Relaxed structures: Au4InBi

In Au4InBi, every Au atom was replaced by Ni, Cu or Ag. Each began in the structure of Au4InBi, and the atoms and the lattice relaxed within its symmetry.

Ni4InBi (F-43m), spin-polarized, relaxed in PBEsol (VASP):
{"group": "F-43m", "cell": {"a": 6.995}, "sites": [["Bi", "4b", 0, 0, 0.5], ["In", "4d", 0.25, 0.25, 0.75], ["Ni", "16e", 0.1244, 0.1244, 0.1244]]}

Cu4InBi (R3m), held on the lattice of Au4InBi, relaxed in PBEsol (VASP):
{"group": "R3m", "cell": {"a": 5.556, "c": 13.56}, "sites": [["Bi", "3a", 0, 0, 0.0416], ["Cu", "3a", 0, 0, 0.6655], ["Cu", "9b", 0.003, 0.5015, 0.1667], ["In", "3a", 0, 0, 0.2928]]}
